Relaxed structures: MnCr2S4

In MnCr2S4, one Mn atom in 4 was replaced by Fe, Zn or Bi. All runs used one cell of 28 atoms, in which the atoms and the lattice relaxed.

MnCr2S4 (I41/amd), spin-polarized, relaxed in LDA (VASP):
{"group": "I4_1/amd", "origin": 2, "cell": {"a": 6.831, "c": 9.743}, "sites": [["Cr", "8c", 0, 0, 0], ["Mn", "4b", 0, 0.25, 0.375], ["S", "16h", 0, 0.0146, 0.7598]]}

Fe substituting for Mn in MnCr2S4 (I41/amd), 1 in 4, spin-polarized, relaxed in LDA (VASP) (doubtful):
{"group": "P-4m2", "cell": {"a": 6.831, "c": 9.627}, "sites": [["Cr", "4j", 0, 0.2518, 0.1291], ["Cr", "4k", 0.2399, 0.5, 0.3721], ["Fe", "1d", 0, 0, 0.5], ["Mn", "1b", 0.5, 0.5, 0], ["Mn", "2g", 0, 0.5, 0.7493], ["S", "4j", 0, 0.2326, 0.884], ["S", "4j", 0, 0.2569, 0.3729], ["S", "4k", 0.2332, 0.5, 0.1323], ["S", "4k", 0.2699, 0.5, 0.6157]]}

Zn substituting for Mn in MnCr2S4 (I41/amd), 1 in 4, spin-polarized, relaxed in LDA (VASP):
{"group": "P-4m2", "cell": {"a": 6.914, "c": 9.772}, "sites": [["Cr", "4j", 0, 0.2501, 0.1244], ["Cr", "4k", 0.2495, 0.5, 0.3742], ["Mn", "1b", 0.5, 0.5, 0], ["Mn", "2g", 0, 0.5, 0.7502], ["S", "4j", 0, 0.2312, 0.8839], ["S", "4j", 0, 0.27, 0.3643], ["S", "4k", 0.2318, 0.5, 0.1329], ["S", "4k", 0.269, 0.5, 0.6154], ["Zn", "1d", 0, 0, 0.5]]}

Bi substituting for Mn in MnCr2S4 (I41/amd), 1 in 4, spin-polarized, relaxed in LDA (VASP) (doubtful):
{"group": "P-4m2", "cell": {"a": 6.976, "c": 9.872}, "sites": [["Bi", "1d", 0, 0, 0.5], ["Cr", "4j", 0, 0.25, 0.1114], ["Cr", "4k", 0.2594, 0.5, 0.3678], ["Mn", "1b", 0.5, 0.5, 0], ["Mn", "2g", 0, 0.5, 0.7486], ["S", "4j", 0, 0.2287, 0.8775], ["S", "4j", 0, 0.2954, 0.3425], ["S", "4k", 0.2318, 0.5, 0.1253], ["S", "4k", 0.2638, 0.5, 0.6112]]}
